Hf3ZrSn2S4Se8 (Cm)

This crystal was derived from Hf2SnS2Se4 (P3m1; itself made from HfSe2 by substitution) by replacing 25% of the Hf by Zr in an ordered pattern.

Structure relaxed by r2SCAN+D3(BJ) in the program VASP. Also run on that structure: the hybrid HSE06+D3(BJ) (VASP). Relaxed separately: rev-vdW-DF2 (VASP).

Computing times, on virtual CPUs of a shared Intel Xeon server
Method | k-points | One run
r2SCAN+D3(BJ) (VASP) | 6×6×6 | 4.3 min on 16 CPUs
rev-vdW-DF2 (VASP) | 6×6×6 | 3.6 min on 12 CPUs
HSE06+D3(BJ) (VASP) | 3×3×3 | 24 min on 16 CPUs
One run is the wall time to compute the 18-atom cell from scratch, at fixed geometry with those k-points, plus any analysis of its bands, orbitals and charges, which differs between methods.

The formation energy's elemental references include the S8 molecule.

The crystal is monoclinic, Cm (No. 8), with a = 37.141 Å, b = 3.734 Å, c = 6.458 Å, β = 100.0°. Its sites are S 2a (0.0428, 0, 0.376), 2a (0.5428, 0, 0.876), 2a (0.2058, 0, 0.543), 2a (0.7062, 0, 0.035); Se 2a (0.6248, 0, 0.293), 2a (0.1248, 0, 0.789), 2a (0.7891, 0, 0.456), 2a (0.2891, 0, 0.956), 2a (0.9596, 0, 0.627), 2a (0.4596, 0, 0.127), 2a (0.3744, 0, 0.708), 2a (0.8744, 0, 0.208); Sn 2a (0.0033, 0, 0.004), 2a (0.5033, 0, 0.504); Zr 2a (0.1686, 0, 0.168); Hf 2a (0.6683, 0, 0.668), 2a (0.3317, 0, 0.332), 2a (0.8317, 0, 0.832).

At 0 K, the machine-learned potential MACE-MPA-0+D3(BJ) finds no imaginary vibration in a supercell of 72 atoms.

Method | Band gap (eV) | Formation energy (eV/atom) | Volume per atom (Å³) | Harmonic-mean hole mass (m_e)
r2SCAN+D3(BJ) | 0.69 | −1.261 | 24.50 | 0.30
HSE06+D3(BJ) | 1.06 | n/a | n/a | n/a
rev-vdW-DF2 | 0.27 | −1.097 | 24.36 | n/a

In r2SCAN+D3(BJ) the gap is direct in this ordered cell; the valence edge is mainly Se p.